Relaxed structures: Ca2TiPd3Sb4

In Ca2TiPd3Sb4, one Sb atom in 12 (site 1 of 3) was replaced by P or Sn. All runs used one cell of 30 atoms, in which the atoms and the lattice relaxed.

Ca2TiPd3Sb4 (C222), spin-polarized, relaxed in PBEsol:
{"group": "C222", "cell": {"a": 6.214, "b": 6.248, "c": 11.504}, "sites": [["Ca", "4k", 0.25, 0.25, 0.2538], ["Pd", "2b", 0, 0.5, 0], ["Pd", "4k", 0.25, 0.25, 0.6374], ["Sb", "2c", 0, 0.5, 0.5], ["Sb", "2d", 0, 0, 0.5], ["Sb", "4k", 0.25, 0.25, 0.8633], ["Ti", "2a", 0, 0, 0]]}

P substituting for Sb (site 1 of 3) in Ca2TiPd3Sb4 (C222), 1 in 12, spin-polarized, relaxed in PBEsol:
{"group": "C222", "cell": {"a": 6.186, "b": 18.647, "c": 11.398}, "sites": [["Ca", "4k", 0.25, 0.25, 0.744], ["Ca", "8l", 0.249, 0.0831, 0.2584], ["P", "2c", 0, 0.5, 0.5], ["Pd", "2b", 0, 0.5, 0], ["Pd", "4g", 0, 0.1654, 0], ["Pd", "4k", 0.25, 0.25, 0.3633], ["Pd", "8l", 0.2225, 0.426, 0.6305], ["Sb", "2d", 0, 0, 0.5], ["Sb", "4h", 0, 0.164, 0.5], ["Sb", "4h", 0, 0.3341, 0.5], ["Sb", "4k", 0.25, 0.25, 0.1361], ["Sb", "8l", 0.2496, 0.4172, 0.8595], ["Ti", "2a", 0, 0, 0], ["Ti", "4g", 0, 0.3347, 0]]}

Sn substituting for Sb (site 1 of 3) in Ca2TiPd3Sb4 (C222), 1 in 12, spin-polarized, relaxed in PBEsol:
{"group": "C222", "cell": {"a": 6.179, "b": 18.696, "c": 11.556}, "sites": [["Ca", "4k", 0.25, 0.25, 0.7454], ["Ca", "8l", 0.2483, 0.417, 0.254], ["Pd", "2b", 0, 0.5, 0], ["Pd", "4g", 0, 0.1671, 0], ["Pd", "4k", 0.25, 0.25, 0.363], ["Pd", "8l", 0.2493, 0.0825, 0.6386], ["Sb", "2d", 0, 0, 0.5], ["Sb", "4h", 0, 0.1661, 0.5], ["Sb", "4h", 0, 0.3351, 0.5], ["Sb", "4k", 0.25, 0.25, 0.1378], ["Sb", "8l", 0.2498, 0.0836, 0.8635], ["Sn", "2c", 0, 0.5, 0.5], ["Ti", "2a", 0, 0, 0], ["Ti", "4g", 0, 0.3329, 0]]}
